Computed properties of Ti4IrRh (P4/mmm)

The starting structure is a calculated one from the Open Quantum Materials Database.

Method
The geometry is from r2SCAN (our DFT code, 500 eV cutoff) under symmetry constraints. Values from the hybrid HSE06 (our DFT code) follow a separate relaxation.

Computing times, on virtual CPUs of a shared Intel Xeon server
Method | k-points | One run
r2SCAN (our DFT code) | 13×13×4 | 74 s on 1 CPU
r2SCAN-L (VASP) | 13×13×4 | not given
r2SCAN+D3(BJ)-ATM+SOC (our DFT code) | 13×13×4 | 99 s on 1 CPU
HSE06 (our DFT code) | 11×11×3 | 58 s on 4 CPUs
HISS (our DFT code) | 11×11×3 | 58 s on 4 CPUs
One run is the wall time to compute the 6-atom cell from scratch, at fixed geometry with those k-points, plus any analysis of its bands, orbitals and charges, which differs between methods.

The plasma energy is the unscreened one, from the bands' slopes on the Fermi surface, which was sampled on a fine grid of its own, and not on the k-mesh. It is not the plasmon's energy, which is shifted by transitions between bands. Among metals that have been measured, Drude fits to optical data mostly come within 10% of such values for simple and noble metals. They are up to about 40% lower for transition metals and their compounds, and lower still for strongly correlated ones. The mean over directions is a root mean square. Spin-orbit coupling can matter with Ir: in tests on metals with 5d elements, it lowered the plasma energy by 5% typically and 17% at most. The resistivity is only the part that phonons cause in a perfect, ordered crystal, by the Boltzmann equation with harmonic phonons and no thermal expansion. In tests, half of 74 compounds measured 1.1 to 2 times r2SCAN's value, or 1.2 to 2.1 times PBEsol's, in part from their defects. A quarter measured more, carbides often several times as much, and a few about a third less than was computed. Spin-orbit coupling is left out, and can matter with Ir: in tests with Ta, W, Re, Ir and Pt, leaving it out put the resistivity 4 to 36% low. The mean over directions is the inverse of the mean conductivity, and is near a polycrystal's value. HSE06 tends to make a metal's bands too wide and its moments too large, so a GGA is often nearer to measurement.

Structure
The crystal is tetragonal (P4/mmm). Its primitive cell in extended XYZ format, in Å:
6
Lattice="3.0548 0 0 0 3.0548 0 0 0 9.7883" pbc="T T T"
Ti 0 0 3.306
Ti 0 0 6.482
Ti 1.527 1.527 1.58
Ti 1.527 1.527 8.208
Rh 0 0 0
Ir 1.527 1.527 4.894

Properties
Formation energy (eV/atom): r2SCAN gives −0.734, HSE06 gives −0.813
Volume per atom (Å³): r2SCAN gives 15.22, HSE06 gives 15.08
Resistivity from phonons at 300 K (mean over directions), in μΩ cm: r2SCAN gives 10.5
Drude plasma energy (mean over directions), in eV: r2SCAN gives 3.79

It has no band gap in r2SCAN, and the states at the Fermi level are mainly Ti d. It has none in HSE06 or HISS either. Local-orbital vdW-DF2 in the program SIESTA disagrees on the volume per atom, giving 16.32 Å³.

Stability
At 0 K, r2SCAN finds no imaginary vibration in a supercell of 192 atoms.